Relaxed structures: Ga3AlN3Sb

Biaxial strain was applied to Ga3AlN3Sb in the (001) plane. Positive strain is tensile. Indices refer to the conventional cell of the ordered crystal (Cm). On the tetragonal axes of the simpler crystal in which Al and Ga aren't told apart, (001) is of the type {001}. The atoms and the rest of the lattice relaxed, so that the only stress is the imposed one.

Ga3AlN3Sb (Cm), relaxed in BEEF-vdW (VASP):
{"group": "Cm", "cell": {"a": 7.182, "b": 7.085, "c": 5.932, "beta": 126.32}, "sites": [["Al", "2a", 0.3181, 0.5, 0.5447], ["Ga", "2a", 0.2209, 0, 0.5264], ["Ga", "4b", 0.2307, 0.293, 0.9649], ["N", "2a", 0.3704, 0.5, 0.2616], ["N", "4b", 0.3732, 0.2572, 0.7421], ["Sb", "2a", 0.3828, 0, 0.2535]]}

Ga3AlN3Sb (Cm), relaxed in r2SCAN+D4 (our DFT code):
{"group": "Cm", "cell": {"a": 7.043, "b": 6.969, "c": 5.826, "beta": 126.46}, "sites": [["Al", "2a", 0.318, 0.5, 0.5445], ["Ga", "2a", 0.2221, 0, 0.5289], ["Ga", "4b", 0.2307, 0.2932, 0.9643], ["N", "2a", 0.3709, 0.5, 0.2592], ["N", "4b", 0.3734, 0.2553, 0.7431], ["Sb", "2a", 0.3809, 0, 0.2525]]}

Ga3AlN3Sb (Cm), -2.4% biaxial strain in the (001) plane, relaxed in r2SCAN (our DFT code):
{"group": "Cm", "cell": {"a": 6.894, "b": 6.821, "c": 5.915, "beta": 124.91}, "sites": [["Al", "2a", 0.3162, 0.5, 0.5415], ["Ga", "2a", 0.222, 0, 0.5278], ["Ga", "4b", 0.2315, 0.2928, 0.9659], ["N", "2a", 0.3703, 0.5, 0.2593], ["N", "4b", 0.3738, 0.2552, 0.7438], ["Sb", "2a", 0.3809, 0, 0.252]]}

Ga3AlN3Sb (Cm), -2.4% biaxial strain in the (001) plane, relaxed in PBEsol (our DFT code):
{"group": "Cm", "cell": {"a": 6.908, "b": 6.838, "c": 5.89, "beta": 125.24}, "sites": [["Al", "2a", 0.3187, 0.5, 0.544], ["Ga", "2a", 0.2213, 0, 0.5285], ["Ga", "4b", 0.2308, 0.294, 0.9644], ["N", "2a", 0.37, 0.5, 0.2587], ["N", "4b", 0.3738, 0.2543, 0.744], ["Sb", "2a", 0.381, 0, 0.2521]]}

Ga3AlN3Sb (Cm), -2.4% biaxial strain in the (001) plane, relaxed in BEEF-vdW (VASP):
{"group": "Cm", "cell": {"a": 7.009, "b": 6.915, "c": 5.996, "beta": 124.85}, "sites": [["Al", "2a", 0.3169, 0.5, 0.5424], ["Ga", "2a", 0.221, 0, 0.5259], ["Ga", "4b", 0.2311, 0.2928, 0.9657], ["N", "2a", 0.3699, 0.5, 0.2618], ["N", "4b", 0.3736, 0.2568, 0.7428], ["Sb", "2a", 0.3828, 0, 0.2529]]}

Ga3AlN3Sb (Cm), -2.4% biaxial strain in the (001) plane, relaxed in r2SCAN+D4 (our DFT code):
{"group": "Cm", "cell": {"a": 6.874, "b": 6.802, "c": 5.892, "beta": 124.96}, "sites": [["Al", "2a", 0.3166, 0.5, 0.5419], ["Ga", "2a", 0.2219, 0, 0.5281], ["Ga", "4b", 0.2313, 0.2931, 0.9655], ["N", "2a", 0.3703, 0.5, 0.2592], ["N", "4b", 0.3738, 0.2551, 0.7439], ["Sb", "2a", 0.3809, 0, 0.252]]}

Ga3AlN3Sb (Cm), -2.4% biaxial strain in the (001) plane, relaxed in HSE06 (our DFT code):
{"group": "Cm", "cell": {"a": 6.895, "b": 6.832, "c": 5.896, "beta": 125.06}, "sites": [["Al", "2a", 0.3165, 0.5, 0.542], ["Ga", "2a", 0.2219, 0, 0.5281], ["Ga", "4b", 0.2312, 0.2927, 0.9655], ["N", "2a", 0.3702, 0.5, 0.2586], ["N", "4b", 0.3738, 0.255, 0.744], ["Sb", "2a", 0.3814, 0, 0.2523]]}

Ga3AlN3Sb (Cm), -1.2% biaxial strain in the (001) plane, relaxed in r2SCAN (our DFT code):
{"group": "Cm", "cell": {"a": 6.979, "b": 6.905, "c": 5.884, "beta": 125.64}, "sites": [["Al", "2a", 0.3168, 0.5, 0.5427], ["Ga", "2a", 0.222, 0, 0.5281], ["Ga", "4b", 0.2312, 0.2929, 0.9654], ["N", "2a", 0.3706, 0.5, 0.2592], ["N", "4b", 0.3736, 0.2553, 0.7435], ["Sb", "2a", 0.3809, 0, 0.2522]]}

Ga3AlN3Sb (Cm), -1.2% biaxial strain in the (001) plane, relaxed in PBEsol (our DFT code):
{"group": "Cm", "cell": {"a": 6.993, "b": 6.922, "c": 5.855, "beta": 126.02}, "sites": [["Al", "2a", 0.3194, 0.5, 0.5454], ["Ga", "2a", 0.2214, 0, 0.529], ["Ga", "4b", 0.2304, 0.2941, 0.9637], ["N", "2a", 0.3704, 0.5, 0.2588], ["N", "4b", 0.3735, 0.2544, 0.7435], ["Sb", "2a", 0.3809, 0, 0.2523]]}

Ga3AlN3Sb (Cm), -1.2% biaxial strain in the (001) plane, relaxed in BEEF-vdW (VASP):
{"group": "Cm", "cell": {"a": 7.096, "b": 7.0, "c": 5.965, "beta": 125.58}, "sites": [["Al", "2a", 0.3174, 0.5, 0.5434], ["Ga", "2a", 0.221, 0, 0.5262], ["Ga", "4b", 0.2309, 0.2929, 0.9654], ["N", "2a", 0.3702, 0.5, 0.2616], ["N", "4b", 0.3734, 0.257, 0.7424], ["Sb", "2a", 0.3828, 0, 0.2532]]}

Ga3AlN3Sb (Cm), -1.2% biaxial strain in the (001) plane, relaxed in r2SCAN+D4 (our DFT code):
{"group": "Cm", "cell": {"a": 6.959, "b": 6.886, "c": 5.859, "beta": 125.7}, "sites": [["Al", "2a", 0.3172, 0.5, 0.5432], ["Ga", "2a", 0.222, 0, 0.5284], ["Ga", "4b", 0.231, 0.2931, 0.965], ["N", "2a", 0.3706, 0.5, 0.2592], ["N", "4b", 0.3736, 0.2552, 0.7435], ["Sb", "2a", 0.3809, 0, 0.2522]]}

Ga3AlN3Sb (Cm), -1.2% biaxial strain in the (001) plane, relaxed in HSE06 (our DFT code):
{"group": "Cm", "cell": {"a": 6.98, "b": 6.916, "c": 5.863, "beta": 125.8}, "sites": [["Al", "2a", 0.3172, 0.5, 0.5433], ["Ga", "2a", 0.222, 0, 0.5285], ["Ga", "4b", 0.2309, 0.2928, 0.9649], ["N", "2a", 0.3705, 0.5, 0.2585], ["N", "4b", 0.3736, 0.2551, 0.7437], ["Sb", "2a", 0.3813, 0, 0.2525]]}

Ga3AlN3Sb (Cm), +1.2% biaxial strain in the (001) plane, relaxed in r2SCAN (our DFT code):
{"group": "Cm", "cell": {"a": 7.148, "b": 7.072, "c": 5.818, "beta": 127.16}, "sites": [["Al", "2a", 0.3184, 0.5, 0.5455], ["Ga", "2a", 0.2222, 0, 0.529], ["Ga", "4b", 0.2305, 0.2931, 0.964], ["N", "2a", 0.3712, 0.5, 0.2594], ["N", "4b", 0.3732, 0.2556, 0.7427], ["Sb", "2a", 0.3809, 0, 0.2528]]}

Ga3AlN3Sb (Cm), +1.2% biaxial strain in the (001) plane, relaxed in PBEsol (our DFT code):
{"group": "Cm", "cell": {"a": 7.163, "b": 7.09, "c": 5.782, "beta": 127.63}, "sites": [["Al", "2a", 0.3215, 0.5, 0.5489], ["Ga", "2a", 0.2217, 0, 0.5304], ["Ga", "4b", 0.2294, 0.2946, 0.9618], ["N", "2a", 0.3712, 0.5, 0.259], ["N", "4b", 0.373, 0.2546, 0.7426], ["Sb", "2a", 0.3808, 0, 0.2528]]}

Ga3AlN3Sb (Cm), +1.2% biaxial strain in the (001) plane, relaxed in BEEF-vdW (VASP):
{"group": "Cm", "cell": {"a": 7.268, "b": 7.17, "c": 5.9, "beta": 127.08}, "sites": [["Al", "2a", 0.319, 0.5, 0.5462], ["Ga", "2a", 0.2208, 0, 0.5266], ["Ga", "4b", 0.2303, 0.2931, 0.9642], ["N", "2a", 0.3707, 0.5, 0.2617], ["N", "4b", 0.373, 0.2575, 0.7417], ["Sb", "2a", 0.3828, 0, 0.2538]]}

Ga3AlN3Sb (Cm), +1.2% biaxial strain in the (001) plane, relaxed in r2SCAN+D4 (our DFT code):
{"group": "Cm", "cell": {"a": 7.128, "b": 7.053, "c": 5.792, "beta": 127.25}, "sites": [["Al", "2a", 0.3189, 0.5, 0.5461], ["Ga", "2a", 0.2222, 0, 0.5295], ["Ga", "4b", 0.2303, 0.2934, 0.9635], ["N", "2a", 0.3712, 0.5, 0.2593], ["N", "4b", 0.3732, 0.2554, 0.7427], ["Sb", "2a", 0.3809, 0, 0.2528]]}

Ga3AlN3Sb (Cm), +1.2% biaxial strain in the (001) plane, relaxed in HSE06 (our DFT code):
{"group": "Cm", "cell": {"a": 7.15, "b": 7.084, "c": 5.796, "beta": 127.34}, "sites": [["Al", "2a", 0.319, 0.5, 0.5463], ["Ga", "2a", 0.2221, 0, 0.5295], ["Ga", "4b", 0.2301, 0.2931, 0.9634], ["N", "2a", 0.3711, 0.5, 0.2586], ["N", "4b", 0.3732, 0.2553, 0.743], ["Sb", "2a", 0.3812, 0, 0.2529]]}

Ga3AlN3Sb (Cm), +2.4% biaxial strain in the (001) plane, relaxed in r2SCAN (our DFT code):
{"group": "Cm", "cell": {"a": 7.233, "b": 7.156, "c": 5.785, "beta": 127.95}, "sites": [["Al", "2a", 0.3193, 0.5, 0.5471], ["Ga", "2a", 0.2222, 0, 0.5295], ["Ga", "4b", 0.2301, 0.2933, 0.9631], ["N", "2a", 0.3715, 0.5, 0.2595], ["N", "4b", 0.3729, 0.2557, 0.7423], ["Sb", "2a", 0.3808, 0, 0.2531]]}

Ga3AlN3Sb (Cm), +2.4% biaxial strain in the (001) plane, relaxed in PBEsol (our DFT code):
{"group": "Cm", "cell": {"a": 7.248, "b": 7.174, "c": 5.746, "beta": 128.47}, "sites": [["Al", "2a", 0.3227, 0.5, 0.5509], ["Ga", "2a", 0.2219, 0, 0.5314], ["Ga", "4b", 0.2288, 0.2948, 0.9606], ["N", "2a", 0.3716, 0.5, 0.2593], ["N", "4b", 0.3728, 0.2547, 0.7421], ["Sb", "2a", 0.3806, 0, 0.253]]}

Ga3AlN3Sb (Cm), +2.4% biaxial strain in the (001) plane, relaxed in BEEF-vdW (VASP):
{"group": "Cm", "cell": {"a": 7.354, "b": 7.255, "c": 5.868, "beta": 127.84}, "sites": [["Al", "2a", 0.3197, 0.5, 0.5475], ["Ga", "2a", 0.2209, 0, 0.5273], ["Ga", "4b", 0.23, 0.2934, 0.9634], ["N", "2a", 0.3711, 0.5, 0.2619], ["N", "4b", 0.3727, 0.2578, 0.7413], ["Sb", "2a", 0.3827, 0, 0.2541]]}

Ga3AlN3Sb (Cm), +2.4% biaxial strain in the (001) plane, relaxed in r2SCAN+D4 (our DFT code):
{"group": "Cm", "cell": {"a": 7.212, "b": 7.136, "c": 5.757, "beta": 128.05}, "sites": [["Al", "2a", 0.3199, 0.5, 0.5478], ["Ga", "2a", 0.2223, 0, 0.5301], ["Ga", "4b", 0.2298, 0.2936, 0.9625], ["N", "2a", 0.3716, 0.5, 0.2595], ["N", "4b", 0.3729, 0.2555, 0.7423], ["Sb", "2a", 0.3809, 0, 0.253]]}

Ga3AlN3Sb (Cm), +2.4% biaxial strain in the (001) plane, relaxed in HSE06 (our DFT code):
{"group": "Cm", "cell": {"a": 7.234, "b": 7.168, "c": 5.762, "beta": 128.14}, "sites": [["Al", "2a", 0.32, 0.5, 0.5481], ["Ga", "2a", 0.2222, 0, 0.5302], ["Ga", "4b", 0.2296, 0.2934, 0.9624], ["N", "2a", 0.3714, 0.5, 0.2587], ["N", "4b", 0.373, 0.2554, 0.7426], ["Sb", "2a", 0.3812, 0, 0.2531]]}

Ga3AlN3Sb (Cm), +2.4% biaxial strain in the (001) plane, other dimensions held, relaxed in r2SCAN (our DFT code):
{"group": "Cm", "cell": {"a": 7.233, "b": 7.156, "c": 5.901, "beta": 127.04}, "sites": [["Al", "2a", 0.317, 0.5, 0.5437], ["Ga", "2a", 0.2219, 0, 0.5274], ["Ga", "4b", 0.2314, 0.2924, 0.9656], ["N", "2a", 0.3712, 0.5, 0.2595], ["N", "4b", 0.3731, 0.2562, 0.7427], ["Sb", "2a", 0.3808, 0, 0.2528]]}

Ga3AlN3Sb (Cm), +2.4% biaxial strain in the (001) plane, other dimensions held, relaxed in PBEsol (our DFT code):
{"group": "Cm", "cell": {"a": 7.248, "b": 7.174, "c": 5.869, "beta": 127.47}, "sites": [["Al", "2a", 0.3199, 0.5, 0.5468], ["Ga", "2a", 0.2216, 0, 0.5288], ["Ga", "4b", 0.2304, 0.2938, 0.9637], ["N", "2a", 0.3712, 0.5, 0.2591], ["N", "4b", 0.373, 0.2552, 0.7426], ["Sb", "2a", 0.3806, 0, 0.2528]]}

Ga3AlN3Sb (Cm), +2.4% biaxial strain in the (001) plane, other dimensions held, relaxed in BEEF-vdW (VASP):
{"group": "Cm", "cell": {"a": 7.354, "b": 7.255, "c": 5.983, "beta": 126.98}, "sites": [["Al", "2a", 0.3174, 0.5, 0.5442], ["Ga", "2a", 0.2207, 0, 0.5253], ["Ga", "4b", 0.2315, 0.2924, 0.9659], ["N", "2a", 0.3707, 0.5, 0.262], ["N", "4b", 0.3728, 0.2585, 0.7414], ["Sb", "2a", 0.3826, 0, 0.2539]]}

Ga3AlN3Sb (Cm), +2.4% biaxial strain in the (001) plane, other dimensions held, relaxed in r2SCAN+D4 (our DFT code):
{"group": "Cm", "cell": {"a": 7.212, "b": 7.136, "c": 5.876, "beta": 127.12}, "sites": [["Al", "2a", 0.3174, 0.5, 0.5442], ["Ga", "2a", 0.222, 0, 0.5279], ["Ga", "4b", 0.2312, 0.2926, 0.9652], ["N", "2a", 0.3712, 0.5, 0.2594], ["N", "4b", 0.3731, 0.256, 0.7427], ["Sb", "2a", 0.3807, 0, 0.2528]]}

Ga3AlN3Sb (Cm), +2.4% biaxial strain in the (001) plane, other dimensions held, relaxed in HSE06 (our DFT code):
{"group": "Cm", "cell": {"a": 7.234, "b": 7.168, "c": 5.88, "beta": 127.21}, "sites": [["Al", "2a", 0.3175, 0.5, 0.5445], ["Ga", "2a", 0.2219, 0, 0.5279], ["Ga", "4b", 0.231, 0.2924, 0.965], ["N", "2a", 0.3711, 0.5, 0.2587], ["N", "4b", 0.3732, 0.2559, 0.743], ["Sb", "2a", 0.3811, 0, 0.2529]]}
